Cs2MnH3F3 (Fmm2)

This crystal was built from Cs2CrF6 (Fm-3m) by replacing Cr by Mn, then replacing 50% of the F by H in an ordered pattern.

How was it computed?
Quantum ESPRESSO relaxed the cell in PBEsol, with GBRV 1.5 ultrasoft PBEsol pseudopotentials, cutoffs of 45 Ry for the orbitals and 360 Ry for the density, and Gaussian smearing of 0.02 eV. That geometry also served for the hybrid HSE06 (VASP). A copy was also relaxed with the machine-learned potential PET-OMat-S+D3(BJ).

Computing times, on virtual CPUs of a shared server
Method | k-points | One run
PBEsol (Quantum ESPRESSO) | 5×5×5 | 2.5 min on 8 CPUs
r2SCAN (GPAW) | 5×5×5 | not given
HSE06 (VASP) | 3×3×3 | not given
PET-OMat-S+D3(BJ) | n/a | under 1 s on 1 CPU
One run is the wall time to compute the 9-atom cell from scratch, at fixed geometry with those k-points, plus any analysis of its bands, orbitals and charges, which differs between methods.

The HSE06 k-mesh misses a band edge, which was reached by a step of 0.11 eV along the PBEsol bands. The formation energy's elemental references include antiferromagnetic fcc Mn. The spins were started parallel, and another order may lie lower.

What does the calculation predict?
Band gap (eV): PBEsol gives 1.51, HSE06 gives 3.11
Formation energy (eV/atom): PBEsol gives −1.471
Spin moment per atom (μB): PBEsol gives 0.33, HSE06 gives 0.33
Volume per atom (Å³): PBEsol gives 18.91, PET-OMat-S+D3(BJ) gives 19.46

In PBEsol the valence edge is mainly H s and Mn d; the conduction edge is mainly Mn d and F p. Local-orbital PBE in the program CP2K disagrees on the volume per atom, giving 21.14 Å³.

What is known of its stability?
At 0 K, PET-OMat-S+D3(BJ) finds no imaginary vibration in a supercell of 72 atoms.

Where are the atoms?
data_Cs2MnH3F3
_symmetry_space_group_name_H-M 'Fmm2'
_symmetry_Int_Tables_number 42
_cell_length_a 8.436
_cell_length_b 9.12
_cell_length_c 8.85
_cell_angle_alpha 90
_cell_angle_beta 90
_cell_angle_gamma 90
loop_
_atom_site_label
_atom_site_fract_x
_atom_site_fract_y
_atom_site_fract_z
F1 0 0.2012 0.0069
H1 0.3128 0 0.4604
H2 0 0 0.8282
F2 0 0 0.2202
Mn1 0 0 0.0063
Cs1 0.25 0.25 0.2553